Relaxed structures: NbMo3S8

One point defect at a time was put into a sheet of NbMo3S8: Mo vacancy (site 2 of 3); Mo vacancy (site 3 of 3). The perfect cell has 36 atoms. Its lattice was held, and the atoms relaxed.

A sheet of NbMo3S8, relaxed in r2SCAN:
36
Lattice="11.2248 0 0 0 9.7171 0 0 0 16.1623" pbc="T T F"
S 7.465 0 6.544
S 4.71 1.62 6.549
S 10.228 1.62 6.527
S 7.465 3.239 6.544
S 4.71 4.859 6.549
S 10.228 4.859 6.527
S 7.465 6.478 6.544
S 4.71 8.098 6.549
S 10.228 8.098 6.527
S 1.922 0 6.554
S 1.922 3.239 6.554
S 1.922 6.478 6.554
Mo 5.626 0 8.083
Nb 11.19 0 8.083
Mo 2.86 1.62 8.083
Mo 8.376 1.62 8.083
Mo 5.626 3.239 8.083
Nb 11.19 3.239 8.083
Mo 2.86 4.859 8.083
Mo 8.376 4.859 8.083
Mo 5.626 6.478 8.083
Nb 11.19 6.478 8.083
Mo 2.86 8.098 8.083
Mo 8.376 8.098 8.083
S 1.922 0 9.612
S 7.465 0 9.622
S 4.71 1.62 9.617
S 10.228 1.62 9.639
S 1.922 3.239 9.612
S 7.465 3.239 9.622
S 4.71 4.859 9.617
S 10.228 4.859 9.639
S 1.922 6.478 9.612
S 7.465 6.478 9.622
S 4.71 8.098 9.617
S 10.228 8.098 9.639

A sheet of NbMo3S8, relaxed in PBEsol:
36
Lattice="11.0656 0 0 0 9.5862 0 0 0 16.1623" pbc="T T F"
S 1.896 0 6.547
S 7.359 0 6.536
S 4.643 1.598 6.543
S 10.081 1.598 6.522
S 1.896 3.195 6.547
S 7.359 3.195 6.536
S 4.643 4.793 6.543
S 10.081 4.793 6.522
S 1.896 6.391 6.547
S 7.359 6.391 6.536
S 4.643 7.989 6.543
S 10.081 7.989 6.522
Mo 5.545 0 8.083
Nb 11.035 0 8.083
Mo 2.816 1.598 8.083
Mo 8.258 1.598 8.083
Mo 5.545 3.195 8.083
Nb 11.035 3.195 8.083
Mo 2.816 4.793 8.083
Mo 8.258 4.793 8.083
Mo 5.545 6.391 8.083
Nb 11.035 6.391 8.083
Mo 2.816 7.989 8.083
Mo 8.258 7.989 8.083
S 1.896 0 9.619
S 7.359 0 9.629
S 4.643 1.598 9.623
S 10.081 1.598 9.644
S 1.896 3.195 9.619
S 7.359 3.195 9.629
S 4.643 4.793 9.623
S 10.081 4.793 9.644
S 1.896 6.391 9.619
S 7.359 6.391 9.629
S 4.643 7.989 9.623
S 10.081 7.989 9.644

A sheet of NbMo3S8, relaxed in r2SCAN+rVV10:
36
Lattice="11.1824 0 0 0 9.6827 0 0 0 16.1623" pbc="T T F"
S 7.436 0 6.54
S 4.692 1.614 6.545
S 10.19 1.614 6.523
S 7.436 3.228 6.54
S 4.692 4.841 6.545
S 10.19 4.841 6.523
S 7.436 6.455 6.54
S 4.692 8.069 6.545
S 10.19 8.069 6.523
S 1.915 0 6.55
S 1.915 3.228 6.55
S 1.915 6.455 6.55
Mo 5.604 0 8.083
Nb 11.148 0 8.083
Mo 2.849 1.614 8.083
Mo 8.344 1.614 8.083
Mo 5.604 3.228 8.083
Nb 11.148 3.228 8.083
Mo 2.849 4.841 8.083
Mo 8.344 4.841 8.083
Mo 5.604 6.455 8.083
Nb 11.148 6.455 8.083
Mo 2.849 8.069 8.083
Mo 8.344 8.069 8.083
S 1.915 0 9.615
S 7.436 0 9.626
S 4.692 1.614 9.621
S 10.19 1.614 9.643
S 1.915 3.228 9.615
S 7.436 3.228 9.626
S 4.692 4.841 9.621
S 10.19 4.841 9.643
S 1.915 6.455 9.615
S 7.436 6.455 9.626
S 4.692 8.069 9.621
S 10.19 8.069 9.643

A neutral Mo vacancy (site 2 of 3) in a sheet of NbMo3S8, 36-atom cell, relaxed in r2SCAN:
35
Lattice="11.2248 0 0 0 9.7171 0 0 0 16.1623" pbc="T T F"
S 7.553 0 6.532
S 10.263 1.617 6.531
S 7.453 3.216 6.549
S 1.897 3.257 6.538
S 4.674 4.859 6.54
S 10.2 4.859 6.522
S 1.897 6.461 6.538
S 7.453 6.501 6.549
S 10.263 8.1 6.531
S 1.981 0 6.558
S 4.679 1.699 6.559
S 4.679 8.018 6.559
Nb 0 0 8.083
Mo 8.396 1.577 8.083
Mo 2.869 1.664 8.083
Mo 5.591 3.245 8.083
Nb 11.196 3.263 8.083
Mo 2.82 4.859 8.083
Mo 8.35 4.859 8.083
Mo 5.591 6.472 8.083
Nb 11.196 6.454 8.083
Mo 2.869 8.053 8.083
Mo 8.396 8.141 8.083
S 1.981 0 9.607
S 7.553 0 9.634
S 10.263 1.617 9.635
S 4.679 1.699 9.607
S 7.453 3.216 9.617
S 1.897 3.257 9.628
S 4.674 4.859 9.626
S 10.2 4.859 9.644
S 1.897 6.461 9.628
S 7.453 6.501 9.617
S 4.679 8.018 9.607
S 10.263 8.1 9.635

A neutral Mo vacancy (site 2 of 3) in a sheet of NbMo3S8, 36-atom cell, relaxed in PBEsol:
35
Lattice="11.0656 0 0 0 9.5862 0 0 0 16.1623" pbc="T T F"
S 1.927 0 6.543
S 10.092 1.591 6.52
S 1.883 3.205 6.538
S 7.357 3.187 6.532
S 4.62 4.793 6.53
S 10.073 4.793 6.516
S 1.883 6.381 6.538
S 7.357 6.399 6.532
S 10.092 7.995 6.52
S 7.365 0 6.559
S 4.647 1.632 6.577
S 4.647 7.955 6.577
Nb 11.061 0 8.083
Mo 2.829 1.618 8.083
Mo 8.252 1.575 8.083
Mo 5.536 3.201 8.083
Nb 11.037 3.204 8.083
Mo 2.797 4.793 8.083
Mo 8.245 4.793 8.083
Mo 5.536 6.385 8.083
Nb 11.037 6.382 8.083
Mo 2.829 7.968 8.083
Mo 8.252 8.011 8.083
S 1.927 0 9.623
S 7.365 0 9.607
S 4.647 1.632 9.589
S 10.092 1.591 9.646
S 1.883 3.205 9.628
S 7.357 3.187 9.634
S 4.62 4.793 9.636
S 1.883 6.381 9.628
S 7.357 6.399 9.634
S 4.647 7.955 9.589
S 10.092 7.995 9.646
S 10.073 4.793 9.65

A neutral Mo vacancy (site 2 of 3) in a sheet of NbMo3S8, 36-atom cell, relaxed in r2SCAN+rVV10:
35
Lattice="11.1824 0 0 0 9.6827 0 0 0 16.1623" pbc="T T F"
S 7.505 0 6.535
S 10.219 1.61 6.526
S 1.892 3.243 6.536
S 7.426 3.208 6.544
S 4.658 4.841 6.537
S 10.166 4.841 6.517
S 1.892 6.44 6.536
S 7.426 6.475 6.544
S 10.219 8.072 6.526
S 1.969 0 6.555
S 4.669 1.682 6.559
S 4.669 8.001 6.559
Nb 11.179 0 8.083
Mo 8.358 1.574 8.083
Mo 2.861 1.654 8.083
Mo 5.574 3.233 8.083
Nb 11.154 3.25 8.083
Mo 2.812 4.841 8.083
Mo 8.322 4.841 8.083
Mo 5.574 6.449 8.083
Nb 11.154 6.432 8.083
Mo 2.861 8.029 8.083
Mo 8.358 8.109 8.083
S 1.969 0 9.611
S 7.505 0 9.631
S 10.219 1.61 9.64
S 4.669 1.682 9.607
S 1.892 3.243 9.63
S 7.426 3.208 9.622
S 4.658 4.841 9.629
S 10.166 4.841 9.649
S 1.892 6.44 9.63
S 7.426 6.475 9.622
S 4.669 8.001 9.607
S 10.219 8.072 9.64

A neutral Mo vacancy (site 3 of 3) in a sheet of NbMo3S8, 36-atom cell, relaxed in r2SCAN:
35
Lattice="11.2248 0 0 0 9.7171 0 0 0 16.1623" pbc="T T F"
S 1.951 0.01 6.546
S 10.358 1.62 6.5
S 1.951 3.229 6.546
S 10.204 4.843 6.536
S 4.673 4.878 6.547
S 1.89 6.478 6.537
S 7.422 6.478 6.514
S 4.673 8.078 6.547
S 10.204 8.113 6.536
S 4.773 1.62 6.558
S 7.442 3.335 6.551
S 7.442 9.621 6.551
Nb 0 0.027 8.083
Mo 2.901 1.62 8.083
Nb 0 3.212 8.083
Mo 5.645 3.294 8.083
Mo 2.828 4.866 8.083
Mo 8.334 4.899 8.083
Mo 5.602 6.478 8.083
Nb 11.2 6.478 8.083
Mo 2.828 8.09 8.083
Mo 8.334 8.057 8.083
Mo 5.645 9.662 8.083
S 1.951 0.01 9.62
S 4.773 1.62 9.608
S 1.951 3.229 9.62
S 7.442 3.335 9.615
S 10.204 4.843 9.63
S 4.673 4.878 9.619
S 1.89 6.478 9.629
S 4.673 8.078 9.619
S 10.204 8.113 9.63
S 7.442 9.621 9.615
S 10.358 1.62 9.666
S 7.422 6.478 9.652

A neutral Mo vacancy (site 3 of 3) in a sheet of NbMo3S8, 36-atom cell, relaxed in PBEsol:
35
Lattice="11.0656 0 0 0 9.5862 0 0 0 16.1623" pbc="T T F"
S 1.899 0.013 6.538
S 4.689 1.598 6.548
S 10.104 1.598 6.514
S 1.899 3.182 6.538
S 4.617 4.803 6.544
S 10.071 4.788 6.52
S 1.881 6.391 6.529
S 7.324 6.391 6.5
S 4.617 7.979 6.544
S 10.071 7.994 6.52
S 7.381 3.258 6.573
S 7.381 9.523 6.573
Nb 11.048 0.024 8.083
Mo 2.841 1.598 8.083
Mo 5.57 3.229 8.083
Nb 11.048 3.172 8.083
Mo 2.787 4.798 8.083
Mo 8.241 4.842 8.083
Mo 5.532 6.391 8.083
Nb 11.053 6.391 8.083
Mo 8.241 7.94 8.083
Mo 2.787 7.984 8.083
Mo 5.57 9.552 8.083
S 1.899 0.013 9.628
S 4.689 1.598 9.618
S 1.899 3.182 9.628
S 7.381 3.258 9.593
S 4.617 4.803 9.622
S 10.071 4.788 9.646
S 1.881 6.391 9.637
S 4.617 7.979 9.622
S 10.071 7.994 9.646
S 7.381 9.523 9.593
S 10.104 1.598 9.652
S 7.324 6.391 9.666

A neutral Mo vacancy (site 3 of 3) in a sheet of NbMo3S8, 36-atom cell, relaxed in r2SCAN+rVV10:
35
Lattice="11.1824 0 0 0 9.6827 0 0 0 16.1623" pbc="T T F"
S 1.938 0.01 6.542
S 10.295 1.614 6.499
S 1.938 3.218 6.542
S 10.168 4.827 6.531
S 4.658 4.858 6.544
S 1.886 6.455 6.533
S 7.396 6.455 6.51
S 4.658 8.052 6.544
S 10.168 8.083 6.531
S 4.752 1.614 6.554
S 7.423 3.313 6.553
S 7.423 9.597 6.553
Nb 11.179 0.028 8.083
Mo 2.885 1.614 8.083
Nb 11.179 3.199 8.083
Mo 5.625 3.278 8.083
Mo 2.819 4.848 8.083
Mo 8.307 4.882 8.083
Mo 5.582 6.455 8.083
Nb 11.16 6.455 8.083
Mo 8.307 8.028 8.083
Mo 2.819 8.062 8.083
Mo 5.625 9.632 8.083
S 1.938 0.01 9.624
S 4.752 1.614 9.612
S 1.938 3.218 9.624
S 7.423 3.313 9.613
S 10.168 4.827 9.635
S 4.658 4.858 9.622
S 1.886 6.455 9.633
S 4.658 8.052 9.622
S 10.168 8.083 9.635
S 7.423 9.597 9.613
S 10.295 1.614 9.667
S 7.396 6.455 9.655
